Relaxed structures: WAl5

In WAl5, one W atom in 8 was replaced by In, Sn or Pb. All runs used one cell of 48 atoms, in which the atoms and the lattice relaxed.

WAl5 (P6322), relaxed in r2SCAN+rVV10:
{"group": "P6_322", "cell": {"a": 4.863, "c": 8.826}, "sites": [["Al", "2b", 0, 0, 0.25], ["Al", "2d", "1/3", "2/3", 0.75], ["Al", "6g", 0, 0.3371, 0.5], ["W", "2c", "1/3", "2/3", 0.25]]}

In substituting for W in WAl5 (P6322), 1 in 8, relaxed in r2SCAN:
{"group": "P312", "cell": {"a": 9.772, "c": 8.941}, "sites": [["Al", "1b", 0, 0, 0.5], ["Al", "1c", "1/3", "2/3", 0], ["Al", "1d", "1/3", "2/3", 0.5], ["Al", "1e", "2/3", "1/3", 0], ["Al", "3j", 0.1664, 0.3328, 0], ["Al", "3j", 0.3314, 0.1657, 0], ["Al", "3k", 0.0123, 0.5061, 0.5], ["Al", "3k", 0.317, 0.1585, 0.5], ["Al", "6l", 0.009, 0.1682, 0.2472], ["Al", "6l", 0.1686, 0.4972, 0.2476], ["Al", "6l", 0.3386, 0.0032, 0.7495], ["Al", "6l", 0.4993, 0.1617, 0.2409], ["In", "1f", "2/3", "1/3", 0.5], ["W", "1a", 0, 0, 0], ["W", "3j", 0.0046, 0.5023, 0], ["W", "3k", 0.1666, 0.3332, 0.5]]}

In substituting for W in WAl5 (P6322), 1 in 8, relaxed in PBEsol:
{"group": "P312", "cell": {"a": 9.786, "c": 8.943}, "sites": [["Al", "1a", 0, 0, 0], ["Al", "1d", "1/3", "2/3", 0.5], ["Al", "1e", "2/3", "1/3", 0], ["Al", "1f", "2/3", "1/3", 0.5], ["Al", "3j", 0.0003, 0.5002, 0], ["Al", "3j", 0.1678, 0.3356, 0], ["Al", "3k", 0.175, 0.3501, 0.5], ["Al", "3k", 0.3458, 0.1729, 0.5], ["Al", "6l", 0.1649, 0.5083, 0.2472], ["Al", "6l", 0.1719, 0.0043, 0.2407], ["Al", "6l", 0.3301, 0.0026, 0.7494], ["Al", "6l", 0.5015, 0.1634, 0.2476], ["In", "1b", 0, 0, 0.5], ["W", "1c", "1/3", "2/3", 0], ["W", "3j", 0.3382, 0.1691, 0], ["W", "3k", 0.0003, 0.5001, 0.5]]}

In substituting for W in WAl5 (P6322), 1 in 8, relaxed in HSE06:
{"group": "P312", "cell": {"a": 9.803, "c": 8.94}, "sites": [["Al", "1a", 0, 0, 0], ["Al", "1d", "1/3", "2/3", 0.5], ["Al", "1e", "2/3", "1/3", 0], ["Al", "1f", "2/3", "1/3", 0.5], ["Al", "3j", 0.0002, 0.5001, 0], ["Al", "3j", 0.1677, 0.3355, 0], ["Al", "3k", 0.1758, 0.3516, 0.5], ["Al", "3k", 0.3459, 0.1729, 0.5], ["Al", "6l", 0.1645, 0.5091, 0.2469], ["Al", "6l", 0.1721, 0.0048, 0.2404], ["Al", "6l", 0.3297, 0.0028, 0.7492], ["Al", "6l", 0.5016, 0.1632, 0.2475], ["In", "1b", 0, 0, 0.5], ["W", "1c", "1/3", "2/3", 0], ["W", "3j", 0.3386, 0.1693, 0], ["W", "3k", 0.0002, 0.5001, 0.5]]}

Sn substituting for W in WAl5 (P6322), 1 in 8, relaxed in r2SCAN:
{"group": "P312", "cell": {"a": 9.776, "c": 8.954}, "sites": [["Al", "1b", 0, 0, 0.5], ["Al", "1c", "1/3", "2/3", 0], ["Al", "1e", "2/3", "1/3", 0], ["Al", "1f", "2/3", "1/3", 0.5], ["Al", "3j", 0.1754, 0.3507, 0], ["Al", "3j", 0.3468, 0.1734, 0], ["Al", "3k", 0.0005, 0.5002, 0.5], ["Al", "3k", 0.1679, 0.3358, 0.5], ["Al", "6l", 0.165, 0.5078, 0.7471], ["Al", "6l", 0.1727, 0.0041, 0.7407], ["Al", "6l", 0.3294, 0.0021, 0.2493], ["Al", "6l", 0.5025, 0.1638, 0.7473], ["Sn", "1a", 0, 0, 0], ["W", "1d", "1/3", "2/3", 0.5], ["W", "3j", 0, 0.5, 0], ["W", "3k", 0.3381, 0.1691, 0.5]]}

Sn substituting for W in WAl5 (P6322), 1 in 8, relaxed in PBEsol:
{"group": "P312", "cell": {"a": 9.791, "c": 8.958}, "sites": [["Al", "1a", 0, 0, 0], ["Al", "1d", "1/3", "2/3", 0.5], ["Al", "1e", "2/3", "1/3", 0], ["Al", "1f", "2/3", "1/3", 0.5], ["Al", "3j", 0.0003, 0.5001, 0], ["Al", "3j", 0.1681, 0.3362, 0], ["Al", "3k", 0.1757, 0.3514, 0.5], ["Al", "3k", 0.3473, 0.1737, 0.5], ["Al", "6l", 0.1648, 0.5087, 0.247], ["Al", "6l", 0.1728, 0.0042, 0.2402], ["Al", "6l", 0.3292, 0.0027, 0.7492], ["Al", "6l", 0.5022, 0.1634, 0.2472], ["Sn", "1b", 0, 0, 0.5], ["W", "1c", "1/3", "2/3", 0], ["W", "3j", 0.3384, 0.1692, 0], ["W", "3k", 0.0002, 0.5001, 0.5]]}

Sn substituting for W in WAl5 (P6322), 1 in 8, relaxed in HSE06:
{"group": "P312", "cell": {"a": 9.804, "c": 8.958}, "sites": [["Al", "1b", 0, 0, 0.5], ["Al", "1c", "1/3", "2/3", 0], ["Al", "1d", "1/3", "2/3", 0.5], ["Al", "1e", "2/3", "1/3", 0], ["Al", "3j", 0.1666, 0.3331, 0], ["Al", "3j", 0.3306, 0.1653, 0], ["Al", "3k", 0.0139, 0.507, 0.5], ["Al", "3k", 0.3142, 0.1571, 0.5], ["Al", "6l", 0.0117, 0.1689, 0.2468], ["Al", "6l", 0.169, 0.4966, 0.2471], ["Al", "6l", 0.3407, 0.0045, 0.749], ["Al", "6l", 0.4984, 0.1602, 0.2401], ["Sn", "1f", "2/3", "1/3", 0.5], ["W", "1a", 0, 0, 0], ["W", "3j", 0.0055, 0.5028, 0], ["W", "3k", 0.1666, 0.3332, 0.5]]}

Pb substituting for W in WAl5 (P6322), 1 in 8, relaxed in r2SCAN:
{"group": "P312", "cell": {"a": 9.8, "c": 8.974}, "sites": [["Al", "1b", 0, 0, 0.5], ["Al", "1c", "1/3", "2/3", 0], ["Al", "1d", "1/3", "2/3", 0.5], ["Al", "1e", "2/3", "1/3", 0], ["Al", "3j", 0.1665, 0.3329, 0], ["Al", "3j", 0.3296, 0.1648, 0], ["Al", "3k", 0.0177, 0.5089, 0.5], ["Al", "3k", 0.3119, 0.156, 0.5], ["Al", "6l", 0.011, 0.1685, 0.247], ["Al", "6l", 0.1702, 0.497, 0.247], ["Al", "6l", 0.3412, 0.0052, 0.7489], ["Al", "6l", 0.4965, 0.1591, 0.2378], ["Pb", "1f", "2/3", "1/3", 0.5], ["W", "1a", 0, 0, 0], ["W", "3j", 0.0062, 0.5031, 0], ["W", "3k", 0.1666, 0.3332, 0.5]]}

Pb substituting for W in WAl5 (P6322), 1 in 8, relaxed in PBEsol:
{"group": "P312", "cell": {"a": 9.819, "c": 8.971}, "sites": [["Al", "1b", 0, 0, 0.5], ["Al", "1c", "1/3", "2/3", 0], ["Al", "1e", "2/3", "1/3", 0], ["Al", "1f", "2/3", "1/3", 0.5], ["Al", "3j", 0.1776, 0.3552, 0], ["Al", "3j", 0.3513, 0.1757, 0], ["Al", "3k", 0.0002, 0.5001, 0.5], ["Al", "3k", 0.1687, 0.3375, 0.5], ["Al", "6l", 0.1646, 0.5102, 0.747], ["Al", "6l", 0.1746, 0.0041, 0.7377], ["Al", "6l", 0.3281, 0.0033, 0.2487], ["Al", "6l", 0.5032, 0.1633, 0.747], ["Pb", "1a", 0, 0, 0], ["W", "1d", "1/3", "2/3", 0.5], ["W", "3j", 0.0002, 0.5001, 0], ["W", "3k", 0.3398, 0.1699, 0.5]]}

Pb substituting for W in WAl5 (P6322), 1 in 8, relaxed in r2SCAN+rVV10:
{"group": "P312", "cell": {"a": 9.788, "c": 8.966}, "sites": [["Al", "1a", 0, 0, 0], ["Al", "1b", 0, 0, 0.5], ["Al", "1c", "1/3", "2/3", 0], ["Al", "1f", "2/3", "1/3", 0.5], ["Al", "3j", 0.3338, 0.1669, 0], ["Al", "3j", 0.5018, 0.0037, 0], ["Al", "3k", 0.1579, 0.3158, 0.5], ["Al", "3k", 0.5106, 0.0211, 0.5], ["Al", "6l", 0.0078, 0.3385, 0.7489], ["Al", "6l", 0.1632, 0.4924, 0.238], ["Al", "6l", 0.1696, 0.0065, 0.247], ["Al", "6l", 0.4982, 0.1757, 0.2471], ["Pb", "1d", "1/3", "2/3", 0.5], ["W", "1e", "2/3", "1/3", 0], ["W", "3j", 0.1636, 0.3272, 0], ["W", "3k", 0.3334, 0.1667, 0.5]]}

Pb substituting for W in WAl5 (P6322), 1 in 8, relaxed in HSE06:
{"group": "P312", "cell": {"a": 9.832, "c": 8.974}, "sites": [["Al", "1a", 0, 0, 0], ["Al", "1d", "1/3", "2/3", 0.5], ["Al", "1e", "2/3", "1/3", 0], ["Al", "1f", "2/3", "1/3", 0.5], ["Al", "3j", 0.0001, 0.5, 0], ["Al", "3j", 0.1687, 0.3375, 0], ["Al", "3k", 0.1782, 0.3564, 0.5], ["Al", "3k", 0.3514, 0.1757, 0.5], ["Al", "6l", 0.1642, 0.511, 0.2468], ["Al", "6l", 0.1748, 0.0048, 0.2373], ["Al", "6l", 0.3275, 0.0037, 0.7485], ["Al", "6l", 0.5034, 0.1631, 0.2468], ["Pb", "1b", 0, 0, 0.5], ["W", "1c", "1/3", "2/3", 0], ["W", "3j", 0.3403, 0.1702, 0], ["W", "3k", 0.0004, 0.5002, 0.5]]}
